Relaxed structures: Li2MgCoF6

In Li2MgCoF6, a fraction x of the Li atoms was replaced by Na. Every composition used one cell of 10 atoms with 2 of these sites, and the atoms and the lattice relaxed.

Li2MgCoF6 (R3), spin-polarized, relaxed in PBEsol (our DFT code):
{"group": "R3", "cell": {"a": 5.061, "c": 13.729}, "sites": [["Co", "3a", 0, 0, 0.7078], ["F", "9b", 0.0262, 0.6754, 0.2777], ["F", "9b", 0.0295, 0.3601, 0.779], ["Li", "3a", 0, 0, 0.4992], ["Li", "3a", 0, 0, 0], ["Mg", "3a", 0, 0, 0.2072]]}

Li2MgCoF6 (R3), spin-polarized, relaxed in mBEEF (VASP):
{"group": "R3", "cell": {"a": 5.045, "c": 13.813}, "sites": [["Co", "3a", 0, 0, 0.2934], ["F", "9b", 0.0072, 0.6866, 0.3885], ["F", "9b", 0.0269, 0.3594, 0.5527], ["Li", "3a", 0, 0, 0.0036], ["Li", "3a", 0, 0, 0.5015], ["Mg", "3a", 0, 0, 0.7937]]}

Li2MgCoF6 (R3), spin-polarized, relaxed in CAM-B3LYP (our DFT code):
{"group": "R3", "cell": {"a": 5.041, "c": 13.749}, "sites": [["Co", "3a", 0, 0, 0.292], ["F", "9b", 0.0087, 0.6892, 0.3886], ["F", "9b", 0.0282, 0.3612, 0.5533], ["Li", "3a", 0, 0, 0.0022], ["Li", "3a", 0, 0, 0.5026], ["Mg", "3a", 0, 0, 0.7932]]}

NaLiMgCoF6 (R3), spin-polarized, relaxed in PBEsol (our DFT code):
{"group": "R3", "cell": {"a": 5.253, "c": 13.888}, "sites": [["Co", "3a", 0, 0, 0.291], ["F", "9b", 0.0142, 0.3704, 0.5503], ["F", "9b", 0.0167, 0.6102, 0.0565], ["Li", "3a", 0, 0, 0.4966], ["Mg", "3a", 0, 0, 0.7961], ["Na", "3a", 0, 0, 0.0116]]}

NaLiMgCoF6 (R3), spin-polarized, relaxed in r2SCAN (our DFT code):
{"group": "R3", "cell": {"a": 5.235, "c": 13.876}, "sites": [["Co", "3a", 0, 0, 0.7094], ["F", "9b", 0.0356, 0.3507, 0.7826], ["F", "9b", 0.0702, 0.7213, 0.2765], ["Li", "3a", 0, 0, 0.5037], ["Mg", "3a", 0, 0, 0.2039], ["Na", "3a", 0, 0, 0.99]]}

NaLiMgCoF6 (R3), spin-polarized, relaxed in CAM-B3LYP (our DFT code):
{"group": "R3", "cell": {"a": 5.219, "c": 13.937}, "sites": [["Co", "3a", 0, 0, 0.2909], ["F", "9b", 0.0151, 0.6134, 0.0572], ["F", "9b", 0.017, 0.3155, 0.8839], ["Li", "3a", 0, 0, 0.4965], ["Mg", "3a", 0, 0, 0.7961], ["Na", "3a", 0, 0, 0.009]]}

Na2MgCoF6 (R3), spin-polarized, relaxed in PBEsol (our DFT code) (doubtful: two programs disagree under PBEsol):
{"group": "R3", "cell": {"a": 5.461, "c": 13.67}, "sites": [["Co", "3a", 0, 0, 0.2924], ["F", "9b", 0.0038, 0.5928, 0.049], ["F", "9b", 0.013, 0.4153, 0.548], ["Mg", "3a", 0, 0, 0.7925], ["Na", "3a", 0, 0, 0.0185], ["Na", "3a", 0, 0, 0.5213]]}

Na2MgCoF6 (R3), spin-polarized, relaxed in r2SCAN (our DFT code) (doubtful: two programs disagree under PBEsol):
{"group": "R3", "cell": {"a": 5.45, "c": 13.627}, "sites": [["Co", "3a", 0, 0, 0.7078], ["F", "9b", 0.075, 0.7385, 0.2836], ["F", "9b", 0.0804, 0.3487, 0.7848], ["Mg", "3a", 0, 0, 0.2073], ["Na", "3a", 0, 0, 0.4809], ["Na", "3a", 0, 0, 0.9829]]}

Na2MgCoF6 (R3), spin-polarized, relaxed in CAM-B3LYP (our DFT code):
{"group": "R3", "cell": {"a": 5.425, "c": 13.771}, "sites": [["Co", "3a", 0, 0, 0.2926], ["F", "9b", 0.0038, 0.5977, 0.0511], ["F", "9b", 0.0164, 0.4115, 0.5492], ["Mg", "3a", 0, 0, 0.7931], ["Na", "3a", 0, 0, 0.0139], ["Na", "3a", 0, 0, 0.5152]]}
